Relaxed structures from a DFT study of Sb on Hf's site in HfS2 (P-3m1)

They can include metastable forms and reference structures, such as a clean host or a free molecule. Learned potentials proposed many of the starting structures, and made any amorphous part.

A periodic cell (Hf17S36Sb, charge +1), relaxed in r2SCAN+rVV10:
54
Lattice="10.8913 0 0 5.4457 9.4321 0 0 0 11.7602" pbc="T T T"
Sb 0.005 0.004 0
Hf 7.233 0.001 0.014
Hf 9.067 3.17 0.005
Hf 3.621 6.258 0.013
Hf 5.446 3.142 0.069
S 3.618 2.083 1.435
S 7.275 2.092 1.447
S 10.895 2.071 1.447
S 9.088 5.25 1.428
S 12.697 5.239 1.425
S 5.45 5.251 1.444
S 7.238 8.392 1.44
S 10.887 8.375 1.424
S 14.558 8.4 1.449
S 1.816 1.048 4.446
S 9.077 1.047 4.444
S 5.447 1.052 4.449
S 3.633 4.191 4.449
S 10.894 4.188 4.439
S 5.447 7.338 4.444
S 9.073 7.339 4.441
S 12.713 7.338 4.437
S 7.26 4.19 4.45
Hf 0 0 5.88
Hf 3.629 0.002 5.882
Hf 7.265 0 5.879
Hf 1.815 3.141 5.881
Hf 5.446 3.144 5.889
Hf 9.079 3.14 5.88
Hf 3.634 6.291 5.88
Hf 7.258 6.29 5.881
Hf 10.894 6.289 5.872
S 3.628 2.095 7.325
S 7.264 2.094 7.321
S 10.892 2.095 7.316
S 5.445 5.243 7.324
S 9.079 5.241 7.309
S 12.707 5.241 7.311
S 7.262 8.384 7.314
S 10.893 8.382 7.311
S 14.522 8.384 7.315
S 1.79 1.033 10.307
S 9.107 1.04 10.319
S 5.457 1.06 10.334
S 3.647 4.191 10.331
S 7.256 4.181 10.333
S 10.897 4.181 10.316
S 9.067 7.345 10.314
S 5.451 7.364 10.316
S 12.727 7.351 10.327
Hf 3.667 0.003 11.745
Hf 1.839 3.168 11.743
Hf 10.901 6.29 11.693
Hf 7.283 6.262 11.753

A periodic cell (Hf17S36Sb, charge -1), relaxed in r2SCAN+rVV10:
54
Lattice="10.8913 0 0 5.4457 9.4321 0 0 0 11.7602" pbc="T T T"
Sb 0.006 0.003 0.013
Hf 3.66 0.006 0.021
Hf 5.46 3.148 0.013
Hf 9.085 3.123 0.017
Hf 1.831 3.153 0.024
Hf 7.255 6.312 0.011
Hf 10.878 6.281 0.022
Hf 14.51 6.287 0.005
Hf 12.683 9.429 0.008
S 9.06 5.232 1.441
S 14.431 8.344 1.449
S 3.66 2.11 1.469
S 7.26 2.094 1.464
S 10.909 2.203 1.482
S 5.446 5.243 1.454
S 12.698 5.254 1.454
S 7.366 8.355 1.474
S 10.898 8.362 1.463
S 1.817 1.048 4.465
S 5.448 1.049 4.458
S 9.074 1.048 4.461
S 3.631 4.193 4.46
S 7.26 4.19 4.459
S 10.891 4.194 4.468
S 5.446 7.336 4.462
S 9.077 7.336 4.467
S 12.709 7.338 4.463
Hf 3.635 0.003 5.896
Hf 7.259 0.001 5.895
Hf 10.889 0 5.895
Hf 1.818 3.145 5.897
Hf 5.444 3.142 5.891
Hf 9.073 3.143 5.896
Hf 3.631 6.286 5.894
Hf 7.259 6.284 5.894
Hf 10.895 6.291 5.899
S 3.633 2.097 7.329
S 7.256 2.096 7.326
S 10.891 2.097 7.327
S 5.444 5.235 7.325
S 9.077 5.24 7.328
S 12.708 5.239 7.33
S 7.262 8.383 7.325
S 10.892 8.385 7.331
S 14.518 8.382 7.326
S 1.911 1.094 10.339
S 5.441 1.071 10.326
S 8.971 1.085 10.314
S 3.644 4.18 10.338
S 10.897 4.191 10.335
S 5.434 7.223 10.304
S 9.085 7.342 10.328
S 12.678 7.324 10.324
S 7.279 4.202 10.353

A periodic cell (Hf17S36Sb, atomic moments summing to 0.7 μB), relaxed in r2SCAN+rVV10:
54
Lattice="10.8913 0 0 5.4457 9.4321 0 0 0 11.7602" pbc="T T T"
Sb 0.003 0 0.001
Hf 5.451 3.144 0.037
Hf 9.076 3.146 0.003
Hf 14.511 6.276 0.005
Hf 12.687 9.427 0.006
S 3.639 2.096 1.447
S 7.268 2.09 1.447
S 5.449 5.248 1.44
S 9.079 5.241 1.424
S 12.698 5.244 1.431
S 10.892 8.37 1.431
S 14.496 8.369 1.447
S 10.904 2.138 1.455
S 7.303 8.374 1.45
S 1.816 1.048 4.446
S 5.448 1.049 4.448
S 9.078 1.047 4.445
S 3.631 4.193 4.449
S 10.894 4.191 4.447
S 5.447 7.339 4.445
S 9.076 7.338 4.448
S 12.711 7.337 4.444
S 7.262 4.191 4.45
Hf 0.001 0 5.88
Hf 3.63 0.003 5.881
Hf 7.265 0 5.879
Hf 1.816 3.14 5.881
Hf 5.446 3.144 5.882
Hf 9.079 3.14 5.88
Hf 3.634 6.291 5.879
Hf 7.258 6.29 5.88
Hf 10.895 6.29 5.878
S 3.631 2.096 7.319
S 7.261 2.095 7.314
S 10.893 2.094 7.315
S 5.446 5.24 7.316
S 9.077 5.24 7.309
S 12.71 5.239 7.31
S 7.261 8.385 7.313
S 10.893 8.385 7.311
S 14.523 8.384 7.313
S 1.848 1.063 10.313
S 5.453 1.063 10.327
S 9.042 1.06 10.31
S 3.648 4.188 10.328
S 7.267 4.192 10.336
S 10.898 4.184 10.319
S 5.442 7.296 10.305
S 9.078 7.344 10.312
S 12.706 7.337 10.314
Hf 10.895 6.288 11.723
Hf 3.659 0.006 11.753
Hf 1.837 3.156 11.754
Hf 7.272 6.288 11.756

A periodic cell (Hf35S72Sb, charge +1), relaxed in r2SCAN+rVV10:
108
Lattice="10.8913 -6.2881 -5.8801 0 12.5762 -5.8801 10.8913 6.2881 5.8801" pbc="T T T"
S 10.894 -2.099 -7.312
S 9.075 1.052 -7.315
S 12.714 1.053 -7.315
S 7.266 4.192 -7.314
S 10.895 4.195 -7.311
S 14.524 4.195 -7.314
S 5.451 7.33 -7.316
S 9.083 7.334 -7.312
S 12.708 7.335 -7.312
S 16.338 7.331 -7.315
S 3.63 10.482 -7.311
S 7.27 10.48 -7.315
S 10.897 10.477 -7.314
S 14.52 10.48 -7.315
S 18.157 10.482 -7.305
Hf 9.051 -3.096 -5.882
Hf 7.253 0.019 -5.88
Hf 10.895 0.013 -5.897
Hf 5.449 3.144 -5.88
Hf 9.084 3.152 -5.877
Hf 12.707 3.153 -5.877
Hf 3.645 6.269 -5.881
Hf 7.274 6.287 -5.878
Hf 10.896 6.289 -5.872
Hf 14.516 6.289 -5.876
Hf 1.846 9.384 -5.879
Hf 5.46 9.425 -5.897
Hf 9.086 9.424 -5.877
Hf 12.706 9.424 -5.876
Hf 16.326 9.424 -5.894
Hf 19.942 9.383 -5.876
Hf 14.503 12.575 -5.88
Hf 18.098 12.577 -5.877
S 10.898 -4.213 -4.451
S 12.708 -1.05 -4.446
S 9.082 -1.05 -4.444
S 7.264 2.099 -4.443
S 10.896 2.093 -4.447
S 14.526 2.098 -4.444
S 5.452 5.239 -4.444
S 9.08 5.24 -4.439
S 12.711 5.24 -4.438
S 16.337 5.238 -4.443
S 3.634 8.387 -4.443
S 7.262 8.386 -4.448
S 10.896 8.384 -4.437
S 14.526 8.384 -4.443
S 18.155 8.386 -4.442
S 1.804 11.541 -4.45
S 5.447 11.527 -4.445
S 9.081 11.527 -4.444
S 12.707 11.526 -4.442
S 16.342 11.525 -4.441
S 19.987 11.539 -4.447
S 1.801 1.037 -1.435
S 5.448 1.049 -1.441
S 9.083 1.049 -1.438
S 12.709 1.049 -1.437
S 16.342 1.049 -1.437
S 19.986 1.035 -1.432
S 3.634 4.19 -1.441
S 7.262 4.191 -1.436
S 10.895 4.192 -1.443
S 14.529 4.19 -1.434
S 18.154 4.189 -1.438
S 5.453 7.338 -1.439
S 9.079 7.335 -1.443
S 12.711 7.336 -1.443
S 16.338 7.337 -1.438
S 7.266 10.477 -1.438
S 10.895 10.482 -1.434
S 14.525 10.477 -1.438
S 9.081 13.626 -1.435
S 12.707 13.626 -1.437
S 10.893 16.788 -1.432
Sb 0.003 -0.001 -0.001
Hf 3.692 0.002 -0.004
Hf 7.286 0 -0.002
Hf 10.896 -0.001 0
Hf 5.46 3.15 0.013
Hf 16.329 3.149 0.016
Hf 1.849 3.193 -0.006
Hf 9.084 3.151 -0.005
Hf 12.705 3.152 -0.004
Hf 3.647 6.307 -0.001
Hf 7.272 6.288 -0.004
Hf 10.896 6.289 -0.009
Hf 14.517 6.289 -0.004
Hf 5.45 9.432 -0.001
Hf 9.084 9.423 -0.004
Hf 12.706 9.424 -0.004
Hf 7.252 12.556 0
Hf 10.895 12.563 0.015
S 3.631 2.095 1.427
S 7.268 2.095 1.433
S 10.894 2.098 1.432
S 14.519 2.094 1.434
S 18.159 2.096 1.432
S 5.451 5.243 1.433
S 9.082 5.241 1.429
S 12.708 5.242 1.431
S 16.338 5.245 1.434
S 7.266 8.382 1.433
S 10.896 8.381 1.431
S 14.523 8.383 1.434
S 9.076 11.523 1.433
S 12.714 11.523 1.434
S 10.895 14.674 1.431

A periodic cell (Hf35S72Sb, charge -1), relaxed in r2SCAN+rVV10:
108
Lattice="10.8913 -6.2881 -5.8801 0 12.5762 -5.8801 10.8913 6.2881 5.8801" pbc="T T T"
S 10.893 -2.074 -7.322
S 9.073 1.059 -7.319
S 12.712 1.058 -7.319
S 7.261 4.193 -7.319
S 10.892 4.195 -7.32
S 14.524 4.193 -7.319
S 5.453 7.33 -7.318
S 9.079 7.336 -7.319
S 12.705 7.336 -7.319
S 16.332 7.33 -7.319
S 3.649 10.471 -7.321
S 7.272 10.48 -7.318
S 10.893 10.482 -7.318
S 14.513 10.48 -7.319
S 18.136 10.471 -7.321
Hf 9.071 -3.132 -5.882
Hf 7.263 -0.001 -5.881
Hf 10.892 0.007 -5.885
Hf 5.447 3.146 -5.881
Hf 9.076 3.146 -5.885
Hf 12.709 3.147 -5.885
Hf 3.631 6.292 -5.88
Hf 7.263 6.287 -5.885
Hf 10.892 6.288 -5.888
Hf 14.522 6.287 -5.885
Hf 1.822 9.422 -5.88
Hf 5.451 9.431 -5.883
Hf 9.079 9.433 -5.884
Hf 12.706 9.433 -5.884
Hf 16.333 9.431 -5.884
S 10.893 2.11 -4.451
S 9.081 5.243 -4.451
S 12.704 5.243 -4.451
S 7.272 8.379 -4.45
S 10.893 8.381 -4.45
S 14.512 8.379 -4.45
S 10.893 -4.055 -4.429
S 9.07 -1.009 -4.447
S 12.716 -1.008 -4.447
S 7.262 2.108 -4.45
S 14.523 2.109 -4.45
S 5.457 5.236 -4.449
S 16.328 5.236 -4.449
S 3.661 8.36 -4.445
S 18.123 8.36 -4.446
S 1.934 11.462 -4.428
S 5.485 11.518 -4.446
S 9.087 11.524 -4.449
S 12.698 11.524 -4.449
S 16.3 11.518 -4.447
S 19.851 11.461 -4.429
S 1.934 1.117 -1.452
S 19.851 1.117 -1.453
S 10.892 16.634 -1.452
S 5.484 1.061 -1.435
S 9.087 1.055 -1.432
S 12.698 1.056 -1.432
S 16.3 1.061 -1.435
S 3.662 4.219 -1.436
S 7.273 4.2 -1.431
S 10.892 4.198 -1.431
S 14.513 4.2 -1.431
S 18.124 4.219 -1.436
S 5.457 7.343 -1.433
S 9.081 7.336 -1.43
S 12.705 7.336 -1.43
S 16.328 7.343 -1.432
S 7.263 10.47 -1.432
S 10.893 10.469 -1.43
S 14.523 10.471 -1.431
S 9.069 13.587 -1.434
S 12.715 13.588 -1.434
Sb 0.001 0.001 0
Hf 3.646 0.001 0
Hf 7.261 0.002 -0.001
Hf 10.893 0.001 0
Hf 14.524 0.001 -0.001
Hf 18.139 0.002 -0.001
Hf 5.452 3.148 0.003
Hf 9.079 3.146 0.003
Hf 12.706 3.146 0.003
Hf 16.334 3.148 0.002
Hf 1.823 3.158 -0.002
Hf 3.632 6.288 -0.001
Hf 7.263 6.292 0.004
Hf 10.893 6.29 0.007
Hf 14.522 6.292 0.004
Hf 5.447 9.434 -0.001
Hf 9.076 9.432 0.004
Hf 12.709 9.433 0.004
Hf 7.262 12.579 0
Hf 10.893 12.572 0.004
Hf 9.07 15.709 0
S 3.648 2.108 1.439
S 7.272 2.099 1.437
S 10.893 2.097 1.437
S 14.513 2.099 1.436
S 18.136 2.108 1.439
S 5.453 5.249 1.437
S 9.08 5.243 1.438
S 12.706 5.243 1.438
S 16.332 5.249 1.437
S 7.261 8.386 1.438
S 10.893 8.383 1.439
S 14.524 8.386 1.438
S 9.073 11.52 1.438
S 12.712 11.52 1.438
S 10.892 14.653 1.441

A periodic cell (Hf17S36Sb, charge +1), relaxed in HSE06:
54
Lattice="10.8913 0 0 5.4457 9.4321 0 0 0 11.7602" pbc="T T T"
Sb 0.005 0.002 0
Hf 7.227 0 0.012
Hf 9.066 3.169 0.003
Hf 3.618 6.256 0.013
Hf 5.447 3.144 0.061
S 3.62 2.088 1.434
S 7.275 2.091 1.442
S 10.897 2.058 1.429
S 9.087 5.245 1.429
S 12.696 5.238 1.428
S 5.452 5.252 1.44
S 7.23 8.403 1.425
S 10.887 8.373 1.429
S 14.565 8.405 1.431
S 1.815 1.047 4.446
S 9.078 1.046 4.444
S 10.894 4.186 4.442
S 5.447 7.34 4.444
S 9.073 7.339 4.445
S 12.714 7.339 4.44
S 5.448 1.052 4.452
S 3.632 4.191 4.453
S 7.261 4.19 4.454
Hf 0 0.001 5.88
Hf 3.627 0.004 5.881
Hf 7.268 0.001 5.879
Hf 1.815 3.138 5.881
Hf 5.446 3.145 5.89
Hf 9.08 3.137 5.879
Hf 3.637 6.293 5.88
Hf 7.255 6.292 5.881
Hf 10.895 6.289 5.871
S 3.629 2.096 7.322
S 7.264 2.094 7.319
S 10.893 2.094 7.315
S 5.445 5.243 7.322
S 9.078 5.24 7.304
S 12.709 5.24 7.306
S 7.261 8.386 7.313
S 10.893 8.383 7.306
S 14.524 8.385 7.314
S 1.781 1.027 10.323
S 9.117 1.031 10.334
S 5.456 1.063 10.329
S 3.648 4.191 10.328
S 7.257 4.184 10.333
S 10.896 4.178 10.322
S 9.069 7.347 10.32
S 12.726 7.346 10.332
S 5.45 7.377 10.333
Hf 3.671 0.007 11.747
Hf 1.842 3.17 11.745
Hf 10.897 6.287 11.701
Hf 7.283 6.263 11.757

A periodic cell (Hf17S36Sb, charge -1), relaxed in HSE06:
54
Lattice="10.8913 0 0 5.4457 9.4321 0 0 0 11.7602" pbc="T T T"
Sb 0.004 0.003 0.014
Hf 3.669 0.01 0.021
Hf 9.084 3.125 0.017
Hf 1.838 3.157 0.025
Hf 5.462 3.151 0.006
Hf 7.256 6.309 0.011
Hf 10.878 6.28 0.026
Hf 14.502 6.281 0.004
Hf 12.674 9.424 0.007
S 5.442 5.243 1.448
S 9.061 5.231 1.439
S 14.43 8.343 1.433
S 3.666 2.114 1.465
S 7.257 2.091 1.456
S 10.913 2.205 1.465
S 12.693 5.255 1.46
S 7.37 8.358 1.456
S 10.897 8.356 1.469
S 1.816 1.048 4.468
S 5.447 1.05 4.465
S 9.074 1.048 4.465
S 3.632 4.192 4.466
S 7.259 4.19 4.465
S 10.891 4.191 4.468
S 5.445 7.336 4.466
S 9.076 7.337 4.467
S 12.708 7.338 4.465
Hf 3.633 0.002 5.896
Hf 7.26 0 5.895
Hf 10.89 0 5.895
Hf 1.817 3.144 5.897
Hf 5.445 3.143 5.896
Hf 9.074 3.143 5.896
Hf 3.63 6.288 5.894
Hf 7.26 6.286 5.894
Hf 10.893 6.289 5.896
S 3.631 2.096 7.327
S 7.26 2.094 7.326
S 10.891 2.096 7.324
S 5.444 5.24 7.325
S 9.077 5.24 7.323
S 12.707 5.24 7.325
S 7.262 8.383 7.322
S 10.892 8.384 7.325
S 14.52 8.383 7.323
S 5.445 1.078 10.321
S 8.97 1.079 10.332
S 3.649 4.179 10.331
S 10.898 4.191 10.341
S 5.428 7.226 10.323
S 9.086 7.343 10.335
S 12.674 7.321 10.326
S 1.912 1.093 10.356
S 7.279 4.202 10.352

A periodic cell (Hf17S36Sb, net moment 1 μB), relaxed in HSE06:
54
Lattice="10.8913 0 0 5.4457 9.4321 0 0 0 11.7602" pbc="T T T"
Sb 0.004 0.001 0
Hf 5.458 3.151 0.02
Hf 9.068 3.158 0
Hf 7.278 6.275 -0.001
Hf 14.506 6.265 0.005
Hf 12.676 9.428 0.005
S 3.647 2.102 1.44
S 7.265 2.094 1.445
S 10.899 2.134 1.442
S 5.45 5.247 1.442
S 9.081 5.239 1.442
S 12.694 5.246 1.445
S 7.298 8.374 1.439
S 10.892 8.363 1.447
S 14.499 8.371 1.436
S 1.819 1.05 4.448
S 5.447 1.051 4.445
S 9.077 1.05 4.446
S 3.634 4.191 4.445
S 7.261 4.192 4.444
S 10.893 4.191 4.441
S 5.449 7.334 4.446
S 9.078 7.336 4.442
S 12.708 7.336 4.442
Hf 0.002 0 5.88
Hf 7.261 0 5.879
Hf 1.816 3.146 5.881
Hf 5.448 3.145 5.882
Hf 9.077 3.147 5.88
Hf 3.631 6.287 5.879
Hf 7.265 6.286 5.88
Hf 10.892 6.288 5.878
Hf 9.079 9.431 5.881
S 3.631 2.095 7.318
S 7.263 2.096 7.317
S 10.892 2.098 7.314
S 5.448 5.242 7.318
S 9.08 5.242 7.317
S 12.706 5.242 7.316
S 7.263 8.382 7.314
S 10.894 8.381 7.316
S 14.521 8.383 7.313
S 1.846 1.061 10.324
S 5.452 1.07 10.314
S 9.046 1.059 10.322
S 3.65 4.186 10.315
S 7.265 4.194 10.318
S 10.895 4.187 10.318
S 5.446 7.299 10.319
S 9.081 7.339 10.315
S 12.698 7.331 10.32
Hf 10.888 6.282 11.74
Hf 3.669 0.004 11.755
Hf 1.839 3.167 11.755

A periodic cell (Hf17S36Sb, charge +1), relaxed in DD-RSH-CAM:
54
Lattice="10.8913 0 0 5.4457 9.4321 0 0 0 11.7602" pbc="T T T"
Sb 0.005 0.002 0
Hf 7.227 0 0.012
Hf 9.066 3.167 0.004
Hf 3.618 6.256 0.013
Hf 5.447 3.144 0.061
S 3.619 2.088 1.438
S 7.276 2.091 1.446
S 10.898 2.054 1.43
S 9.088 5.246 1.431
S 12.696 5.239 1.431
S 5.453 5.254 1.444
S 7.227 8.405 1.426
S 10.887 8.371 1.432
S 14.568 8.407 1.433
S 1.815 1.046 4.442
S 9.078 1.046 4.441
S 5.447 1.052 4.449
S 3.632 4.191 4.45
S 10.894 4.186 4.439
S 5.446 7.34 4.441
S 9.072 7.34 4.441
S 12.714 7.339 4.436
S 7.26 4.19 4.451
Hf 0 0.001 5.88
Hf 3.628 0.004 5.881
Hf 7.267 0.001 5.879
Hf 1.816 3.137 5.881
Hf 5.446 3.144 5.891
Hf 9.08 3.136 5.88
Hf 3.636 6.293 5.879
Hf 7.255 6.292 5.881
Hf 10.895 6.289 5.87
S 3.629 2.096 7.327
S 7.264 2.094 7.323
S 10.893 2.094 7.318
S 5.445 5.243 7.325
S 9.079 5.24 7.307
S 12.709 5.24 7.309
S 7.261 8.386 7.316
S 10.894 8.383 7.31
S 14.523 8.385 7.317
S 1.777 1.025 10.322
S 9.12 1.028 10.333
S 5.456 1.064 10.325
S 3.649 4.19 10.325
S 7.255 4.184 10.331
S 10.896 4.177 10.318
S 9.069 7.347 10.316
S 12.727 7.346 10.328
S 5.449 7.38 10.331
Hf 3.672 0.007 11.747
Hf 1.842 3.17 11.745
Hf 10.897 6.287 11.701
Hf 7.282 6.264 11.756

A periodic cell (Hf17S36Sb, charge -1), relaxed in DD-RSH-CAM:
54
Lattice="10.8913 0 0 5.4457 9.4321 0 0 0 11.7602" pbc="T T T"
Sb 0.004 0.003 0.013
Hf 3.671 0.011 0.022
Hf 9.083 3.125 0.017
Hf 1.84 3.158 0.025
Hf 5.461 3.152 0.005
Hf 7.256 6.308 0.011
Hf 10.879 6.28 0.028
Hf 14.501 6.279 0.004
Hf 12.673 9.424 0.007
S 9.061 5.232 1.444
S 14.434 8.344 1.435
S 3.666 2.114 1.47
S 7.256 2.091 1.46
S 10.914 2.202 1.469
S 5.442 5.244 1.453
S 12.694 5.255 1.466
S 7.367 8.36 1.46
S 10.897 8.356 1.474
S 1.816 1.048 4.463
S 5.446 1.049 4.46
S 9.075 1.048 4.46
S 3.632 4.192 4.461
S 7.26 4.191 4.461
S 10.891 4.19 4.462
S 5.445 7.336 4.46
S 9.076 7.337 4.462
S 12.708 7.337 4.459
Hf 3.632 0.001 5.896
Hf 7.26 0 5.895
Hf 10.89 0 5.895
Hf 1.817 3.144 5.897
Hf 5.445 3.143 5.896
Hf 9.074 3.142 5.896
Hf 3.631 6.288 5.894
Hf 7.26 6.287 5.894
Hf 10.893 6.289 5.895
S 3.631 2.096 7.332
S 7.26 2.095 7.331
S 10.891 2.096 7.33
S 5.445 5.24 7.33
S 9.077 5.24 7.328
S 12.707 5.24 7.329
S 7.262 8.384 7.328
S 10.892 8.384 7.33
S 14.52 8.383 7.329
S 5.444 1.079 10.316
S 8.972 1.077 10.328
S 3.649 4.179 10.325
S 7.279 4.202 10.346
S 10.899 4.19 10.337
S 5.428 7.229 10.319
S 9.086 7.343 10.331
S 12.674 7.321 10.321
S 1.909 1.091 10.353

A periodic cell (Hf17S36Sb, net moment 1 μB), relaxed in DD-RSH-CAM:
54
Lattice="10.8913 0 0 5.4457 9.4321 0 0 0 11.7602" pbc="T T T"
Sb 0.003 0.001 0
Hf 5.451 3.146 0.024
Hf 9.078 3.145 0.002
Hf 14.503 6.266 0.006
Hf 12.672 9.426 0.005
S 3.641 2.099 1.444
S 7.265 2.092 1.443
S 10.912 2.121 1.436
S 5.448 5.246 1.44
S 9.077 5.239 1.428
S 12.693 5.244 1.444
S 7.295 8.39 1.43
S 10.891 8.362 1.449
S 14.506 8.378 1.425
S 1.816 1.048 4.445
S 5.447 1.049 4.447
S 9.078 1.047 4.444
S 3.632 4.192 4.448
S 7.262 4.192 4.449
S 10.894 4.19 4.444
S 5.447 7.338 4.444
S 9.076 7.338 4.444
S 12.71 7.338 4.441
Hf 0.002 0 5.88
Hf 3.63 0.002 5.881
Hf 7.265 0 5.879
Hf 1.817 3.141 5.881
Hf 5.446 3.144 5.883
Hf 9.079 3.14 5.88
Hf 3.634 6.291 5.879
Hf 7.26 6.291 5.88
Hf 10.894 6.289 5.877
S 3.631 2.095 7.32
S 7.263 2.095 7.317
S 10.893 2.095 7.316
S 5.446 5.242 7.317
S 9.078 5.24 7.311
S 12.709 5.24 7.312
S 7.262 8.385 7.315
S 10.893 8.384 7.312
S 14.524 8.384 7.314
S 9.05 1.045 10.328
S 1.839 1.055 10.335
S 5.455 1.071 10.31
S 3.652 4.189 10.315
S 7.269 4.192 10.332
S 10.897 4.186 10.32
S 5.434 7.312 10.324
S 9.08 7.342 10.317
S 12.703 7.334 10.317
Hf 10.894 6.286 11.737
Hf 3.674 0.008 11.754
Hf 1.843 3.167 11.754
Hf 7.269 6.287 11.758
